Relaxed structures: Sn2GeSi5

The amount of Al in Sn2GeSi5 was varied, by putting it in place of one Si atom (site 1 of 3) in cells of 32, 16 and 8 atoms. In each cell the atoms and the lattice relaxed.

Al substituting for Si (site 1 of 3) in Sn2GeSi5 (Cm), 5% Al, relaxed in PBEsol (VASP):
32
Lattice="-8.0829 0.0209 5.7207 8.1189 -0.0093 5.7716 -0.0332 8.1377 -5.7379" pbc="T T T"
Si -0.059 6.19 -4.212
Si 1.919 6.246 -2.904
Ge -3.947 4.047 0.028
Ge 0.08 0.012 0.068
Sn -0.103 4.07 0.074
Sn 3.937 8.114 0.072
Si 0.008 1.962 1.518
Si -4.035 2.096 1.476
Si 4.051 2.116 1.507
Al -4.048 6.007 1.547
Si 4.049 6.025 1.531
Si 0.038 6.178 1.531
Si 2.02 1.945 2.814
Si -2.024 2.139 2.804
Si -1.949 6.001 2.836
Si 6.043 6.002 2.843
Si 2.043 6.21 2.828
Sn -1.969 0.009 4.229
Si 1.935 0.015 4.248
Si 6.02 4.037 4.229
Sn -6.006 4.106 4.194
Si -2.044 4.072 4.239
Sn 2.117 4.068 4.231
Sn -1.948 8.145 4.218
Sn -4.158 0.019 5.817
Ge 0.08 0.014 5.831
Ge -3.952 4.101 5.787
Sn -0.055 4.079 5.844
Si 0.027 1.967 7.268
Si 2.051 1.958 8.549
Si -2.005 2.134 8.532
Si 1.996 0.029 9.969

Al substituting for Si (site 1 of 3) in Sn2GeSi5 (Cm), 10% Al, relaxed in PBEsol (VASP):
16
Lattice="-8.1332 0.074 -0.0701 -3.9795 -4.0046 5.6661 -4.054 4.1727 5.7329" pbc="T T T"
Ge -8.067 0.102 -0.025
Sn -4.206 -0.001 0.097
Si -6.126 -1.776 2.717
Si -6.107 2.063 2.758
Sn -10.019 0.094 4.125
Si -6.148 0.108 4.157
Ge -7.987 0.096 5.717
Sn -4.11 0.116 5.74
Si -12.113 -1.931 7.105
Si -8.038 -1.86 7.139
Si -12.156 2.299 7.146
Al -8.044 1.989 7.265
Si -6.014 -1.832 8.472
Si -14.111 2.136 8.468
Si -14.179 0.194 9.834
Sn -10.042 0.213 9.846

Al substituting for Si (site 1 of 3) in Sn2GeSi5 (Cm), 20% Al, relaxed in PBEsol (VASP):
8
Lattice="4.2861 -4.2838 0.0018 3.9751 3.9744 0.2373 0.1699 0.1664 5.6428" pbc="T T T"
Ge 0.076 0.006 0.025
Sn 3.937 -0.127 0.227
Al 4.341 -2.384 1.6
Si 4.109 2.019 1.641
Si 2.131 -1.845 2.728
Si 2.123 1.997 2.898
Si 2.138 0.041 4.21
Sn 6.438 -0.136 4.317
